Zr3TiN2 (Imma)

This crystal was derived from Zr3TiN2 (Amm2; itself made from Zr2N by substitution) by rearranging the Ti and Zr atoms into a pattern of space group Ima2.

How was it computed?
We optimised the atoms and lattice with plane-wave PBE in GPAW, keeping the symmetry. For comparison we relaxed it with the machine-learned potential PET-MAD-S 1.6.

Computing times, on virtual CPUs of a shared server
Method | k-points | One run
PBE (GPAW) | 6×6×6 | 16 min on 8 CPUs
revTPSS (VASP) | 6×6×6 | not given
PET-MAD-S 1.6 | n/a | under 1 s on 1 CPU
One run is the wall time to compute the 12-atom cell from scratch, at fixed geometry with those k-points, plus any analysis of its bands, orbitals and charges, which differs between methods.

The density of states is a broadened average over interpolated bands, and can be 20% or more from the value at the Fermi level itself. The k-mesh alone can make changes of about 3% in the density of states, so its trend here is hardly resolved.

Where are the atoms?
The crystal is orthorhombic, Imma (No. 74), with a = 6.476 Å, b = 7.652 Å, c = 7.362 Å. Its sites are N 4e (0, 3/4, 0.237), 4c (1/4, 1/4, 1/4); Zr 8g (1/4, 0.044, 3/4), 4e (0, 1/4, 0.454); Ti 4e (0, 1/4, 0.051).

What is known of its stability?
At 0 K, PET-MAD-S 1.6 finds it unstable against strain. In PBE another ordering, of space group Amm2, lies 5 meV/atom lower.

What does the calculation predict?
Formation energy (eV/atom): PBE gives −1.241, PET-MAD-S 1.6 gives −1.401
Volume per atom (Å³): PBE gives 15.20, PET-MAD-S 1.6 gives 15.18
Density of states within 0.4 eV of E_F (states/eV per atom): PBE gives 0.53

It has no band gap in PBE, and the states at the Fermi level are mainly Zr d and Ti d.